Relaxed structures: GeSi4C4Sn

One point defect at a time was put into GeSi4C4Sn: C vacancy (site 2 of 4); Ge-on-C antisite (site 3 of 4); Si vacancy (site 3 of 4). The perfect cell has 30 atoms. Its lattice was held, and the atoms relaxed.

GeSi4C4Sn (Cm), relaxed in PBEsol (VASP):
{"group": "Cm", "cell": {"a": 5.648, "b": 3.261, "c": 14.262, "beta": 97.59}, "sites": [["C", "2a", 0.0947, 0.5, 0.7836], ["C", "2a", 0.2038, 0, 0.6112], ["C", "2a", 0.2972, 0.5, 0.3921], ["C", "2a", 0.4055, 0, 0.2171], ["Ge", "2a", 0.0028, 0, 0.0083], ["Si", "2a", 0.0592, 0, 0.1781], ["Si", "2a", 0.1391, 0.5, 0.917], ["Si", "2a", 0.2474, 0, 0.7417], ["Si", "2a", 0.4507, 0, 0.3527], ["Sn", "2a", 0.3495, 0.5, 0.5483]]}

A neutral C vacancy (site 2 of 4) in GeSi4C4Sn (Cm), 30-atom cell, relaxed in PBEsol (VASP):
29
Lattice="0 5.6483 0 4.8916 2.8242 0 -1.6305 -0.9414 -14.1367" pbc="T T T"
Si 1.631 0.945 -12.925
Si -0.013 3.758 -12.873
Si 3.265 3.765 -12.925
C 1.625 0.95 -11.032
C -0.017 3.756 -10.998
C 3.266 3.757 -11.032
Si 1.628 2.857 -10.398
Si 0.027 5.629 -10.398
Si 3.22 5.624 -10.396
C 1.629 2.908 -8.558
C 0.072 5.605 -8.558
C 3.175 5.599 -8.554
Sn -0.004 1.882 -7.788
Sn 3.259 7.528 -7.788
Sn 1.621 4.702 -7.305
C 0.006 1.883 -5.615
C 3.264 1.888 -5.615
Si 1.637 1.071 -5.096
Si -0.107 3.704 -5.105
Si 3.376 3.707 -5.096
C 0.016 3.775 -3.167
C 3.265 3.773 -3.16
C 1.639 6.59 -3.16
Si 0.009 0.005 -2.632
Si 1.639 2.829 -2.632
Si 3.27 5.653 -2.63
Ge 1.631 2.85 -0.159
Ge 0.022 5.636 -0.159
Ge 3.233 5.632 -0.15

A neutral Ge-on-C antisite (site 3 of 4) in GeSi4C4Sn (Cm), 30-atom cell, relaxed in PBEsol (VASP):
30
Lattice="0 5.6483 0 4.8916 2.8242 0 -1.6305 -0.9414 -14.1367" pbc="T T T"
Si 1.698 0.98 -13.037
Si 0.002 3.686 -13.037
Si 3.193 3.807 -13.037
C 1.684 0.972 -11.175
C 0.003 3.706 -11.175
C 3.211 3.798 -11.175
Si 0.001 0.001 -10.911
Si 1.633 2.825 -10.502
Si 3.263 5.65 -10.502
Ge 0.002 0.001 -8.71
C 1.632 2.825 -8.666
C 3.263 5.649 -8.666
Sn 3.089 1.783 -7.607
Sn 0.001 2.084 -7.607
Sn 1.805 4.607 -7.607
C -0.004 1.911 -5.431
C 3.236 1.868 -5.432
C 1.653 4.69 -5.431
Si 1.62 0.935 -4.917
Si -0.002 3.775 -4.909
Si 3.268 3.759 -4.909
C 1.621 0.936 -3.029
C -0.001 3.774 -3.013
C 3.268 3.76 -3.013
Si 0.002 0.001 -2.489
Si 1.629 2.82 -2.5
Si 3.256 5.649 -2.5
Ge 1.631 2.755 -0.157
Ge 3.202 5.683 -0.157
Ge 0.06 0.034 -0.148

A neutral Si vacancy (site 3 of 4) in GeSi4C4Sn (Cm), 30-atom cell, relaxed in PBEsol (VASP):
29
Lattice="0 5.6483 0 4.8916 2.8242 0 -1.6305 -0.9414 -14.1367" pbc="T T T"
Si 0.051 3.796 -13.053
Si 3.312 3.796 -13.053
C 0.05 3.796 -11.195
C 3.311 3.796 -11.195
C 1.68 0.971 -11.127
Si 0.111 0.066 -10.616
Si 1.681 2.783 -10.616
Si 3.25 5.715 -10.616
C 0.036 0.022 -8.743
C 1.682 2.87 -8.743
C 3.326 5.672 -8.743
Sn 0.059 1.909 -7.871
Sn 3.304 1.909 -7.867
Sn 1.681 4.747 -7.871
C 0.054 1.912 -5.636
C 3.309 1.912 -5.627
C 1.681 4.741 -5.636
Si 1.678 0.97 -5.07
Si 0.054 3.794 -5.075
Si 3.312 3.8 -5.075
C 0.055 3.794 -3.151
C 3.312 3.8 -3.151
C 1.678 0.97 -3.147
Si 0.047 0.029 -2.562
Si 1.685 2.853 -2.562
Si 3.312 5.683 -2.562
Ge 1.983 2.681 -0.124
Ge 4.64 2.68 -0.125
Ge 3.312 6.027 -0.124
